Relaxed structures: Ga6AlAsSb6

One point defect at a time was put into Ga6AlAsSb6: Sb-on-Ga antisite (site 2 of 6); Ga vacancy (site 6 of 6); O interstitial. The perfect cell has 42 atoms. Its lattice was held, and the atoms relaxed.

A neutral Sb-on-Ga antisite (site 2 of 6) in Ga6AlAsSb6 (R3m), 42-atom cell, relaxed in r2SCAN:
42
Lattice="0 -7.4463 0 -6.4487 -3.7231 0 2.1496 -1.241 -24.5543" pbc="T T T"
Ga -2.108 -8.668 -24.331
Ga -4.295 -5.01 -24.331
Ga -0.032 -4.946 -24.335
Sb -2.127 -8.677 -21.705
Sb -4.297 -4.989 -21.705
Sb -0.018 -4.954 -21.709
Ga -4.298 -7.462 -20.824
Ga 0.014 -7.439 -20.824
Ga -2.159 -3.718 -20.824
As -4.299 -7.457 -18.38
As 0.009 -7.441 -18.38
As -2.155 -3.72 -18.38
Ga -4.296 -9.93 -17.68
Ga -2.151 -6.207 -17.702
Ga 0.001 -2.48 -17.702
Sb -2.153 -6.207 -15.053
Sb 0 -2.478 -15.053
Sb -4.296 -9.93 -15.038
Ga -2.148 -8.686 -14.166
Ga -4.299 -4.967 -14.166
Ga -0.003 -4.963 -14.191
Sb -0.003 -4.962 -11.559
Sb -2.15 -8.686 -11.528
Sb -4.301 -4.965 -11.528
Ga -4.311 -7.453 -10.662
Ga -0.001 -7.433 -10.662
Ga -2.142 -3.727 -10.661
Sb -4.313 -7.453 -8.013
Sb -0.001 -7.43 -8.013
Sb -2.141 -3.728 -8.011
Al -4.285 -9.937 -7.117
Al -2.169 -6.214 -7.123
Al -0.002 -2.461 -7.123
Sb -4.11 -10.038 -4.47
Sb -2.349 -6.317 -4.478
Sb -0.002 -2.253 -4.478
Ga -2.151 -8.685 -3.394
Ga -4.302 -4.964 -3.394
Sb -0.006 -4.961 -3.417
Sb -2.145 -8.689 -0.744
Sb -4.296 -4.967 -0.744
Sb 0.007 -4.968 -0.457

A neutral Sb-on-Ga antisite (site 2 of 6) in Ga6AlAsSb6 (R3m), 42-atom cell, relaxed in PBEsol:
42
Lattice="0 -7.4211 0 -6.4269 -3.7106 0 2.1423 -1.2369 -24.4751" pbc="T T T"
Ga -2.103 -8.639 -24.251
Ga -4.281 -4.991 -24.251
Ga -0.032 -4.929 -24.256
Sb -2.124 -8.649 -21.635
Sb -4.283 -4.968 -21.635
Sb -0.016 -4.938 -21.639
Ga -4.284 -7.435 -20.755
Ga 0.012 -7.414 -20.755
Ga -2.151 -3.706 -20.755
As -4.285 -7.431 -18.315
As 0.008 -7.416 -18.315
As -2.148 -3.708 -18.315
Ga -2.143 -6.186 -17.653
Ga 0.001 -2.472 -17.653
Ga -4.282 -9.896 -17.63
Sb -4.281 -9.897 -14.993
Sb -2.146 -6.187 -15.01
Sb 0 -2.469 -15.01
Ga -0.003 -4.946 -14.15
Ga -2.14 -8.657 -14.124
Ga -4.285 -4.95 -14.124
Sb -2.142 -8.657 -11.493
Sb -4.286 -4.948 -11.493
Sb -0.003 -4.946 -11.526
Ga -4.296 -7.428 -10.631
Ga 0 -7.408 -10.631
Ga -2.135 -3.715 -10.63
Sb -4.296 -7.427 -7.989
Sb 0 -7.409 -7.989
Sb -2.135 -3.715 -7.987
Al -4.274 -9.901 -7.091
Al -2.157 -6.192 -7.097
Al -0.001 -2.457 -7.097
Sb -4.093 -10.005 -4.45
Sb -2.342 -6.298 -4.458
Sb -0.001 -2.244 -4.458
Ga -2.143 -8.656 -3.366
Ga -4.286 -4.947 -3.366
Sb -0.005 -4.944 -3.415
Sb -2.139 -8.659 -0.732
Sb -4.282 -4.95 -0.732
Sb 0.005 -4.95 -0.479

A neutral Ga vacancy (site 6 of 6) in Ga6AlAsSb6 (R3m), 42-atom cell, relaxed in r2SCAN:
41
Lattice="0 -7.4463 0 -6.4487 -3.7231 0 2.1496 -1.241 -24.5543" pbc="T T T"
Ga -2.149 -8.697 -24.325
Ga -4.29 -4.96 -24.325
Ga -0.007 -4.96 -24.325
Sb -2.149 -8.954 -21.683
Sb -4.068 -4.831 -21.683
Sb -0.231 -4.831 -21.684
Ga -4.299 -7.447 -20.941
Ga 0 -7.446 -20.941
As -2.151 -3.722 -18.635
As -4.3 -7.446 -18.458
As -0.001 -7.446 -18.458
Ga -4.251 -9.956 -17.797
Ga -2.15 -6.148 -17.798
Ga -0.05 -2.51 -17.798
Sb -4.294 -9.931 -15.098
Sb -2.15 -6.198 -15.1
Sb -0.006 -2.485 -15.1
Ga -2.15 -8.686 -14.192
Ga -4.3 -4.965 -14.192
Ga 0 -4.964 -14.192
Sb -2.149 -8.684 -11.522
Sb -4.301 -4.966 -11.522
Sb 0.001 -4.965 -11.522
Ga -4.299 -7.448 -10.603
Ga 0.001 -7.445 -10.603
Ga -2.151 -3.722 -10.607
Sb -4.299 -7.449 -7.935
Sb 0.002 -7.445 -7.935
Sb -2.152 -3.722 -7.937
Al -4.299 -9.929 -6.99
Al -2.149 -6.205 -7.004
Al 0 -2.482 -7.004
Sb -4.298 -9.929 -4.299
Sb -2.149 -6.205 -4.321
Sb 0 -2.482 -4.321
Ga -2.141 -8.682 -3.382
Ga -4.299 -4.974 -3.382
Ga -0.008 -4.96 -3.382
Sb -2.15 -8.688 -0.725
Sb -4.298 -4.964 -0.725
Sb 0.002 -4.965 -0.726

A neutral Ga vacancy (site 6 of 6) in Ga6AlAsSb6 (R3m), 42-atom cell, relaxed in PBEsol:
41
Lattice="0 -7.4211 0 -6.4269 -3.7106 0 2.1423 -1.2369 -24.4751" pbc="T T T"
Ga -2.142 -8.673 -24.202
Ga -4.271 -4.941 -24.202
Ga -0.012 -4.941 -24.203
Sb -2.142 -8.993 -21.562
Sb -3.994 -4.78 -21.562
Sb -0.29 -4.78 -21.564
Ga -4.284 -7.421 -20.896
Ga 0 -7.421 -20.896
As -2.144 -3.71 -18.681
As -4.286 -7.421 -18.412
As -0.001 -7.42 -18.412
Ga -4.232 -9.925 -17.78
Ga -2.143 -6.122 -17.782
Ga -0.054 -2.504 -17.782
Sb -4.275 -9.9 -15.084
Sb -2.143 -6.172 -15.085
Sb -0.011 -2.479 -15.085
Ga -2.142 -8.653 -14.168
Ga -4.289 -4.95 -14.168
Ga 0.003 -4.949 -14.168
Sb -2.141 -8.653 -11.503
Sb -4.289 -4.951 -11.503
Sb 0.002 -4.949 -11.503
Ga -4.285 -7.423 -10.574
Ga 0.002 -7.42 -10.574
Ga -2.145 -3.709 -10.585
Sb -4.284 -7.425 -7.91
Sb 0.004 -7.419 -7.91
Sb -2.146 -3.709 -7.918
Al -4.283 -9.896 -6.951
Al -2.142 -6.183 -6.973
Al -0.001 -2.475 -6.973
Sb -4.283 -9.896 -4.26
Sb -2.142 -6.184 -4.292
Sb 0 -2.474 -4.292
Ga -2.13 -8.651 -3.344
Ga -4.284 -4.961 -3.344
Ga -0.01 -4.942 -3.344
Sb -2.139 -8.656 -0.691
Sb -4.284 -4.951 -0.691
Sb -0.002 -4.946 -0.691

A neutral O interstitial in Ga6AlAsSb6 (R3m), 42-atom cell, relaxed in r2SCAN:
43
Lattice="0 -7.4463 0 -6.4487 -3.7231 0 2.1496 -1.241 -24.5543" pbc="T T T"
Ga -4.271 -12.37 -24.415
Ga -2.1 -8.684 -24.423
Ga 0.071 -4.924 -24.423
Sb -2.1 -8.67 -21.773
Sb -4.259 -4.931 -21.762
Sb 0.058 -4.931 -21.773
Ga -4.245 -7.419 -20.863
Ga 0.04 -7.413 -20.863
Ga -2.097 -3.698 -20.863
As -4.247 -7.425 -18.401
As 0.038 -7.411 -18.401
As -2.093 -3.694 -18.401
Ga -4.25 -9.918 -17.682
Ga -2.116 -6.168 -17.675
Ga 0.064 -2.445 -17.682
Sb -4.249 -9.93 -15.016
Sb -2.126 -6.162 -15.011
Sb 0.075 -2.439 -15.016
Ga -2.1 -8.66 -14.174
Ga 0.05 -4.936 -14.174
Ga -4.25 -4.936 -13.992
Sb -2.101 -8.659 -11.541
Sb 0.049 -4.936 -11.541
Sb -4.251 -4.935 -11.289
Ga -4.25 -7.502 -10.526
Ga -0.025 -7.375 -10.525
Ga -2.028 -3.653 -10.526
Sb -4.249 -7.972 -7.926
Sb -0.43 -7.141 -7.925
Sb -1.62 -3.419 -7.926
O -4.25 -4.936 -7.058
Al -4.25 -10.55 -6.959
Al -5.837 -5.852 -6.959
Al -2.663 -5.852 -6.959
Sb -4.25 -9.955 -4.339
Sb -2.149 -6.149 -4.339
Sb 0.097 -2.427 -4.339
Ga -2.1 -8.658 -3.489
Ga 0.049 -4.937 -3.489
Ga -4.251 -4.935 -3.291
Sb -2.099 -8.658 -0.815
Sb 0.049 -4.937 -0.815
Sb -4.251 -4.935 -0.68

A neutral O interstitial in Ga6AlAsSb6 (R3m), 42-atom cell, relaxed in PBEsol:
43
Lattice="0 -7.4211 0 -6.4269 -3.7106 0 2.1423 -1.2369 -24.4751" pbc="T T T"
Ga -4.259 -12.327 -24.335
Ga -2.093 -8.657 -24.345
Ga 0.073 -4.906 -24.345
Sb -2.093 -8.641 -21.704
Sb -4.245 -4.914 -21.691
Sb 0.059 -4.914 -21.704
Ga -4.23 -7.395 -20.791
Ga 0.039 -7.387 -20.791
Ga -2.089 -3.687 -20.791
As -4.232 -7.401 -18.333
As 0.037 -7.386 -18.333
As -2.084 -3.681 -18.333
Ga -4.236 -9.885 -17.627
Ga -2.11 -6.147 -17.618
Ga 0.065 -2.436 -17.627
Sb -4.236 -9.9 -14.966
Sb -2.122 -6.139 -14.96
Sb 0.078 -2.429 -14.966
Ga -2.093 -8.631 -14.127
Ga 0.05 -4.919 -14.127
Ga -4.237 -4.919 -13.932
Sb -2.093 -8.63 -11.501
Sb 0.05 -4.919 -11.501
Sb -4.236 -4.919 -11.241
Ga -4.235 -7.476 -10.483
Ga -0.023 -7.351 -10.482
Ga -2.021 -3.641 -10.483
Sb -4.235 -7.954 -7.892
Sb -0.438 -7.112 -7.891
Sb -1.607 -3.402 -7.892
O -4.236 -4.919 -7.079
Al -4.235 -10.508 -6.947
Al -2.649 -5.835 -6.947
Al 0.604 -2.125 -6.947
Sb -4.235 -9.922 -4.333
Sb -2.142 -6.128 -4.332
Sb 0.097 -2.418 -4.333
Ga -2.092 -8.629 -3.484
Ga 0.049 -4.92 -3.484
Ga -4.237 -4.918 -3.282
Sb -2.092 -8.629 -0.82
Sb 0.049 -4.921 -0.82
Sb -4.237 -4.918 -0.676
